Computed properties of BiSbSe3 (P-1)

BiSbSe3 was modelled from BiAsSe3 (P21/m) by replacing As by Sb, then rearranging the Sb and Bi atoms into a pattern of space group P-1.

Structure relaxed by r2SCAN in the program VASP. Also run on that structure: the hybrid HSE06 (VASP). Relaxed separately: PBEsol (VASP).

Computing times, on virtual CPUs of a shared AMD EPYC server
Method | k-points | One run
r2SCAN (VASP) | 4×4×4 | 11 min on 16 CPUs
PBEsol (VASP) | 4×4×4 | 4.5 min on 8 CPUs
HSE06 (VASP) | 2×2×2 | 12 min on 16 CPUs
One run is the wall time to compute the 20-atom cell from scratch, at fixed geometry with those k-points, plus any analysis of its bands, orbitals and charges, which differs between methods.

Spin-orbit coupling is left out of the properties listed below, though the crystal holds Bi and Sb.

The crystal is triclinic, P-1 (No. 2), with a = 8.195 Å, b = 8.210 Å, c = 11.324 Å, α = 73.3°, β = 69.9°, γ = 61.5°. Its sites are Sb 2i (0.251, 0.265, 0.4957), 2i (0.373, 0.860, 0.1320); Bi 2i (0.747, 0.263, 0.4891), 2i (0.127, 0.143, 0.8538); Se 2i (0.035, 0.525, 0.6590), 2i (0.462, 0.455, 0.3453), 2i (0.260, 0.217, 0.0373), 2i (0.742, 0.230, 0.0284), 2i (0.004, 0.047, 0.6762), 2i (0.500, 0.060, 0.6611). Bi has 6 Se at 2.80 to 3.19 Å; Sb has 6 Se at 2.62 to 3.43 Å.

At 0 K, the machine-learned potential MACE-MPA-0 finds no imaginary vibration in a supercell of 80 atoms.

Property | r2SCAN | HSE06 | PBEsol
Band gap (eV) | 0.73 | 0.97 | 0.32
Formation energy (eV/atom) | −0.322 | n/a | −0.283
Volume per atom (Å³) | 31.09 | n/a | 29.54
Harmonic-mean electron mass (m_e) | n/a | n/a | 0.110
Harmonic-mean hole mass (m_e) | 0.82 | n/a | n/a

In r2SCAN the gap is indirect; the valence edge is mainly Se p; the conduction edge is mainly Bi p, Sb p and Se s.